Relaxed structures: Ba2SrNBi

One point defect at a time was put into Ba2SrNBi: Sr vacancy; Sr-on-Ba antisite; Li interstitial. The perfect cell has 30 atoms. Its lattice was held, and the atoms relaxed.

Ba2SrNBi (P4/mmm), relaxed in r2SCAN+D3(BJ)-ATM:
{"group": "P4/mmm", "cell": {"a": 5.507, "c": 5.26}, "sites": [["Ba", "2e", 0, 0.5, 0.5], ["Bi", "1c", 0.5, 0.5, 0], ["N", "1b", 0, 0, 0.5], ["Sr", "1a", 0, 0, 0]]}

A neutral Sr vacancy in Ba2SrNBi (P4/mmm), 30-atom cell, spin-polarized, relaxed in r2SCAN:
{"group": "C2/m", "cell": {"a": 15.301, "b": 11.067, "c": 11.927, "beta": 106.03}, "sites": [["Ba", "4f", 0.25, 0.25, 0.5], ["Ba", "4i", 0.0872, 0.5, 0.3296], ["Ba", "4i", 0.0876, 0, 0.2997], ["Ba", "4i", 0.2388, 0, 0.9997], ["Ba", "8j", 0.0804, 0.2402, 0.8407], ["Bi", "4h", 0, 0.2522, 0.5], ["Bi", "8j", 0.177, 0.2627, 0.1723], ["N", "4i", 0.0806, 0.5, 0.835], ["N", "4i", 0.088, 0, 0.8148], ["N", "4i", 0.2497, 0.5, 0.5096], ["Sr", "2b", 0, 0.5, 0], ["Sr", "4i", 0.1562, 0, 0.6492], ["Sr", "4i", 0.1576, 0.5, 0.6654]]}

A neutral Sr vacancy in Ba2SrNBi (P4/mmm), 30-atom cell, spin-polarized, relaxed in PBEsol:
{"group": "C2/m", "cell": {"a": 15.11, "b": 10.929, "c": 11.778, "beta": 106.03}, "sites": [["Ba", "4f", 0.25, 0.25, 0.5], ["Ba", "4i", 0.0855, 0.5, 0.3311], ["Ba", "4i", 0.0855, 0, 0.3032], ["Ba", "4i", 0.2385, 0, 0.999], ["Ba", "8j", 0.0796, 0.2407, 0.8431], ["Bi", "4h", 0, 0.251, 0.5], ["Bi", "8j", 0.1775, 0.2632, 0.1731], ["N", "4i", 0.0805, 0.5, 0.8345], ["N", "4i", 0.0887, 0, 0.8153], ["N", "4i", 0.2497, 0.5, 0.5094], ["Sr", "2b", 0, 0.5, 0], ["Sr", "4i", 0.158, 0, 0.6511], ["Sr", "4i", 0.1599, 0.5, 0.6681]]}

A neutral Sr vacancy in Ba2SrNBi (P4/mmm), 30-atom cell, spin-polarized, relaxed in r2SCAN+D3(BJ)-ATM:
{"group": "C2/m", "cell": {"a": 15.231, "b": 11.014, "c": 11.875, "beta": 106.06}, "sites": [["Ba", "4f", 0.25, 0.25, 0.5], ["Ba", "4i", 0.0873, 0.5, 0.3296], ["Ba", "4i", 0.088, 0, 0.2992], ["Ba", "4i", 0.2387, 0, 0.0004], ["Ba", "8j", 0.0802, 0.2403, 0.841], ["Bi", "4h", 0, 0.2521, 0.5], ["Bi", "8j", 0.1771, 0.2629, 0.1723], ["N", "4i", 0.0807, 0.5, 0.8351], ["N", "4i", 0.0878, 0, 0.8153], ["N", "4i", 0.2499, 0.5, 0.5097], ["Sr", "2b", 0, 0.5, 0], ["Sr", "4i", 0.1558, 0, 0.649], ["Sr", "4i", 0.1573, 0.5, 0.6651]]}

A neutral Sr-on-Ba antisite in Ba2SrNBi (P4/mmm), 30-atom cell, relaxed in r2SCAN:
{"group": "C2/m", "cell": {"a": 15.301, "b": 11.067, "c": 11.927, "beta": 106.03}, "sites": [["Ba", "2b", 0, 0.5, 0], ["Ba", "4h", 0, 0.2511, 0.5], ["Ba", "4i", 0.1656, 0.5, 0.6694], ["Ba", "4i", 0.1683, 0, 0.6651], ["Ba", "8j", 0.1666, 0.2477, 0.1658], ["Bi", "4i", 0.0816, 0, 0.3294], ["Bi", "4i", 0.0832, 0.5, 0.3325], ["Bi", "4i", 0.2476, 0, 0.9981], ["N", "4g", 0, 0.2425, 0], ["N", "8j", 0.1666, 0.2496, 0.6659], ["Sr", "2a", 0, 0, 0], ["Sr", "4f", 0.25, 0.25, 0.5], ["Sr", "8j", 0.0825, 0.2426, 0.8333]]}

A neutral Sr-on-Ba antisite in Ba2SrNBi (P4/mmm), 30-atom cell, relaxed in PBEsol:
{"group": "C2/m", "cell": {"a": 15.11, "b": 10.929, "c": 11.778, "beta": 106.03}, "sites": [["Ba", "2b", 0, 0.5, 0], ["Ba", "4h", 0, 0.251, 0.5], ["Ba", "4i", 0.1658, 0.5, 0.6693], ["Ba", "4i", 0.1681, 0, 0.6654], ["Ba", "8j", 0.1665, 0.2479, 0.1659], ["Bi", "4i", 0.0818, 0, 0.3298], ["Bi", "4i", 0.0832, 0.5, 0.3326], ["Bi", "4i", 0.248, 0, 0.9984], ["N", "4g", 0, 0.2432, 0], ["N", "8j", 0.1665, 0.2496, 0.6659], ["Sr", "2a", 0, 0, 0], ["Sr", "4f", 0.25, 0.25, 0.5], ["Sr", "8j", 0.0826, 0.2435, 0.8332]]}

A neutral Sr-on-Ba antisite in Ba2SrNBi (P4/mmm), 30-atom cell, relaxed in r2SCAN+D3(BJ)-ATM:
{"group": "C2/m", "cell": {"a": 15.231, "b": 11.014, "c": 11.875, "beta": 106.06}, "sites": [["Ba", "2b", 0, 0.5, 0], ["Ba", "4h", 0, 0.2512, 0.5], ["Ba", "4i", 0.1657, 0.5, 0.6695], ["Ba", "4i", 0.1681, 0, 0.665], ["Ba", "8j", 0.1666, 0.2479, 0.1658], ["Bi", "4i", 0.0816, 0, 0.3294], ["Bi", "4i", 0.0832, 0.5, 0.3325], ["Bi", "4i", 0.2477, 0, 0.9982], ["N", "4g", 0, 0.2426, 0], ["N", "8j", 0.1665, 0.2496, 0.6659], ["Sr", "2a", 0, 0, 0], ["Sr", "4f", 0.25, 0.25, 0.5], ["Sr", "8j", 0.0825, 0.2428, 0.8332]]}

A neutral Li interstitial in Ba2SrNBi (P4/mmm), 30-atom cell, relaxed in r2SCAN:
31
Lattice="-5.5334 5.5334 -5.283 5.5334 5.5334 5.283 5.5334 0 -10.5659" pbc="T T T"
N -0.036 5.677 -13.183
Ba 2.771 5.387 -13.036
Bi 2.863 8.318 -10.553
Bi 2.813 2.75 -10.497
Sr -0.164 5.741 -10.431
Ba 5.715 2.783 -7.903
Ba -2.948 4.934 -7.925
Ba 2.881 5.478 -7.93
N 5.402 5.606 -7.893
N -0.47 6.031 -7.897
Ba 5.596 8.308 -7.855
Ba 0.59 8.496 -7.858
Ba 8.385 5.55 -7.806
Bi 2.786 2.81 -5.256
Sr 5.507 5.546 -5.265
Sr -0.212 5.691 -5.339
Bi 2.9 8.208 -5.264
Ba 0.068 2.763 -2.676
Ba 2.762 5.506 -2.694
Li 3.631 1.906 -2.631
N -0.097 5.623 -2.623
Ba 8.446 5.626 -2.649
N 5.484 5.676 -2.608
Ba -0.109 8.203 -2.598
Ba 5.622 8.204 -2.624
Sr 0.075 0.085 0.047
Bi 2.771 2.824 -0.018
Sr 0.076 5.558 0.034
Sr 5.429 5.583 0.025
Bi 2.766 8.215 0.075
N 5.501 5.618 2.658

A neutral Li interstitial in Ba2SrNBi (P4/mmm), 30-atom cell, relaxed in PBEsol:
31
Lattice="-5.4644 5.4645 -5.2169 5.4644 5.4645 5.2169 5.4644 0 -10.4337" pbc="T T T"
N -0.045 5.624 -13.012
Ba 2.739 5.312 -12.867
Bi 2.783 2.705 -10.363
Bi 2.841 8.206 -10.422
Sr -0.167 5.663 -10.313
Ba 5.644 2.753 -7.797
Ba -2.896 4.86 -7.817
Ba 2.824 5.414 -7.835
N 5.314 5.551 -7.796
N -0.479 5.966 -7.8
Ba 5.551 8.197 -7.758
Ba 0.588 8.378 -7.763
Ba 8.291 5.461 -7.707
Sr -0.207 5.62 -5.264
Bi 2.744 2.782 -5.213
Sr 5.433 5.474 -5.201
Bi 2.87 8.101 -5.199
Ba 2.733 5.424 -2.65
Li 3.55 1.911 -2.604
Ba 0.076 2.73 -2.65
Ba 8.332 5.531 -2.627
N -0.111 5.561 -2.595
N 5.402 5.608 -2.577
Ba -0.078 8.108 -2.563
Ba 5.552 8.11 -2.593
Sr 0.082 0.096 0.048
Bi 2.737 2.797 -0.001
Sr 0.064 5.486 0.037
Sr 5.383 5.509 0.024
Bi 2.739 8.101 0.079
N 5.432 5.562 2.63

A neutral Li interstitial in Ba2SrNBi (P4/mmm), 30-atom cell, relaxed in r2SCAN+D3(BJ)-ATM:
31
Lattice="-5.507 5.507 -5.2603 5.507 5.507 5.2603 5.507 0 -10.5206" pbc="T T T"
N -0.036 5.648 -13.124
Ba 2.757 5.361 -12.985
Bi 2.798 2.738 -10.452
Bi 2.852 8.275 -10.51
Sr -0.159 5.708 -10.395
Ba 5.686 2.774 -7.869
Ba -2.929 4.91 -7.886
Ba 2.853 5.452 -7.896
N 5.373 5.579 -7.861
N -0.458 5.994 -7.864
Ba 8.338 5.519 -7.773
Ba 5.572 8.271 -7.822
Ba 0.587 8.455 -7.825
Sr -0.2 5.66 -5.309
Bi 2.773 2.796 -5.234
Sr 5.474 5.521 -5.24
Bi 2.885 8.169 -5.24
Ba 0.068 2.752 -2.661
Ba 2.748 5.478 -2.674
Li 3.613 1.897 -2.622
N -0.092 5.596 -2.618
Ba 8.398 5.595 -2.639
N 5.459 5.652 -2.596
Ba -0.104 8.172 -2.591
Ba 5.595 8.178 -2.611
Sr 0.074 0.085 0.045
Bi 2.76 2.807 -0.018
Sr 0.068 5.535 0.034
Sr 5.41 5.559 0.026
Bi 2.755 8.173 0.077
N 5.476 5.591 2.648
